Crystal record: HfScRu (Pmma)

HfScRu was derived from Hf2Ru (P4/mmm) by making a 2 + 2 superlattice of Hf and Sc (110) planes.

How was it computed?
r2SCAN: meta-GGA DFT (VASP), gave the structure
PBEsol: plane-wave DFT (VASP), relaxed for itself
PET-OMAD-S: machine-learned potential, relaxed for itself

Computing times, on virtual CPUs of a shared Intel Xeon server
Method | k-points | One run
r2SCAN (VASP) | 7×3×3 | 4.1 min on 16 CPUs
PBEsol (VASP) | 7×3×3 | 3 min on 12 CPUs
TASK (VASP) | 7×3×3 | 17 min on 16 CPUs
PET-OMAD-S | n/a | under 1 s on 1 CPU
One run is the wall time to compute the 24-atom cell from scratch, at fixed geometry with those k-points, plus any analysis of its bands, orbitals and charges, which differs between methods.

The density of states is a broadened average over interpolated bands, and can be 20% or more from the value at the Fermi level itself.

Where are the atoms?
The crystal is orthorhombic (Pmma). Its primitive cell in POSCAR format:
HfScRu
1.0
0 4.5856 0
0 0 9.203
10.746 0 0
Ru Sc Hf
8 8 8
Direct
0.5 0.9938 0.8467
0.5 0.5053 0.8498
0 0.2562 0.8467
0 0.7447 0.8498
0.5 0.9938 0.1533
0.5 0.5053 0.1502
0 0.2562 0.1533
0 0.7447 0.1502
0 0.0035 0
0.5 0.2465 0
0.5 0.9898 0.5
0 0.2602 0.5
0 0.9975 0.711
0.5 0.2525 0.711
0 0.9975 0.289
0.5 0.2525 0.289
0 0.4963 0
0.5 0.7537 0
0.5 0.5145 0.5
0 0.7355 0.5
0 0.5029 0.7042
0.5 0.7471 0.7042
0 0.5029 0.2958
0.5 0.7471 0.2958

What is known of its stability?
At 0 K, PET-OMAD-S finds no imaginary vibration in a supercell of 48 atoms.

What does the calculation predict?
Formation energy (eV/atom): r2SCAN gives −0.505, PBEsol gives −0.442, PET-OMAD-S gives −0.445
Volume per atom (Å³): r2SCAN gives 18.90, PBEsol gives 18.28, PET-OMAD-S gives 18.38
Bulk modulus (GPa): PET-OMAD-S gives 107
Density of states within 0.4 eV of E_F (states/eV per atom): r2SCAN gives 0.74, PBEsol gives 0.80

It has no band gap in r2SCAN, and the states at the Fermi level are mainly Sc d and Hf d.